Monoclinic Sr2In3MnO8 from first principles

The starting structure is that of Sr2FeAl3O8 (P21), with Fe replaced by Mn, and Al replaced by In.

Method
VASP relaxed the atoms and the lattice in PBE+U, with PBE PAW potentials (O, Mn_pv, Sr_sv, In_d), a 520 eV cutoff, Gaussian smearing of 0.05 eV, U = 3.9 eV on Mn d and 4×3×3 k-points along the computed cell's own vectors. r2SCAN was run once at that geometry, with no U, from the same starting spins. The spins are collinear and spin–orbit coupling is left out, so no moment has an orbital part. An atom's moment is the part within a sphere round it, so the atoms' moments needn't add up to the cell's. In a test, such moments on V to Ni lay typically 0.2 to 0.4 μB from measured ordered moments. In a test, a search of spin orders like the one below ended with antiparallel spins for three in four known antiferromagnets, and with parallel ones for seven in eight ferromagnets.

Computing times, on virtual CPUs of a shared Intel Xeon server
Method | k-points | Work | Runs | Total CPU time
PBE+U (VASP) | 4×3×3 | 1 cell of 28 atoms, relaxed | 3 | 2.5 h
r2SCAN (VASP) | 4×3×3 | 1 cell of 28 atoms, fixed geometry | 1 | 1.7 h
A total includes any relaxation, mostly from another method's geometry, and further runs for band edges, spin states, other properties or references, whose cells and meshes can differ.

The atoms moved far, or the cell changed much in shape, as it relaxed. So its bonds may not be those of the starting structure. The PBE+U formation energy is against the pure elements, each relaxed by the same method but with no U on Mn. It includes the fitted corrections of Wang et al. (2021) that the Materials Project uses: −0.687 eV for each O and −1.668 eV for each Mn. In a test on known compounds, such values lay typically 0.05 eV per atom from measured enthalpies, and over 0.18 in one case of ten. It doesn't show whether the crystal is stable against other compounds.

Results
Net spin moment of the 28-atom cell: PBE+U gives 8.00 μB, r2SCAN gives 8.01 μB
Formation energy: PBE+U gives −2.255 eV/atom
Volume: PBE+U gives 15.36 Å³ per atom

In PBE+U the state given has parallel spins, and a gap at the computed k-points. Its spins started with sizes of 5 μB on Mn. The crystal was first relaxed from a start with parallel spins, and one other pattern of signs was then tried at that geometry. The first state is the one given. The other had antiparallel spins that cancel, and lay within 1 meV per atom of Mn of it, above or below. So small a difference leaves the true order open. The relaxation kept the symmetry of the atoms and their starting spins. Any distortions of under 0.02 Å were then averaged out.

Structure
The crystal is monoclinic (P21). Its 28-atom cell in JSON:
{"lattice_angstrom": [[5.7369, 0.0, 0.3347], [0.0, 9.5484, 0.0], [-0.0962, 0.0, 7.8466]], "species": ["O", "O", "O", "O", "O", "O", "O", "O", "O", "O", "O", "O", "O", "O", "O", "O", "Mn", "Mn", "Sr", "Sr", "Sr", "Sr", "In", "In", "In", "In", "In", "In"], "fractional": [[0.5538, 0.3242, 0.7576], [0.4462, 0.8242, 0.2424], [0.8508, 0.6342, 0.2531], [0.1492, 0.1342, 0.7469], [0.3305, 0.5017, 0.3964], [0.6695, 0.0017, 0.6036], [0.6917, 0.96, 0.9907], [0.3083, 0.46, 0.0093], [0.9875, 0.2586, 0.0528], [0.0125, 0.7586, 0.9472], [0.4195, 0.1616, 0.2378], [0.5805, 0.6616, 0.7622], [0.8995, 0.265, 0.4101], [0.1005, 0.765, 0.5899], [0.9827, 0.9448, 0.2629], [0.0173, 0.4448, 0.7371], [0.7618, 0.8068, 0.1421], [0.2382, 0.3068, 0.8579], [0.285, 0.0045, 0.4819], [0.715, 0.5045, 0.5181], [0.2608, 0.9817, 0.0161], [0.7392, 0.4817, 0.9839], [0.7958, 0.8421, 0.749], [0.2042, 0.3421, 0.251], [0.2244, 0.6213, 0.7868], [0.7756, 0.1213, 0.2132], [0.8173, 0.1925, 0.6697], [0.1827, 0.6925, 0.3303]]}

Spin moments in μB, in the same order of atoms:
PBE+U: −0.01 −0.01 −0.01 −0.01 0.00 0.00 −0.04 −0.04 −0.01 −0.01 0.00 0.00 0.00 0.00 0.06 0.06 3.82 3.82 0.00 0.00 0.00 0.00 0.00 0.00 0.01 0.01 0.01 0.01
r2SCAN: 0.01 0.01 0.01 0.01 0.00 0.00 −0.02 −0.02 0.01 0.01 0.01 0.01 0.00 0.00 0.09 0.09 3.66 3.66 0.00 0.00 0.00 0.00 0.00 0.00 0.01 0.01 0.01 0.01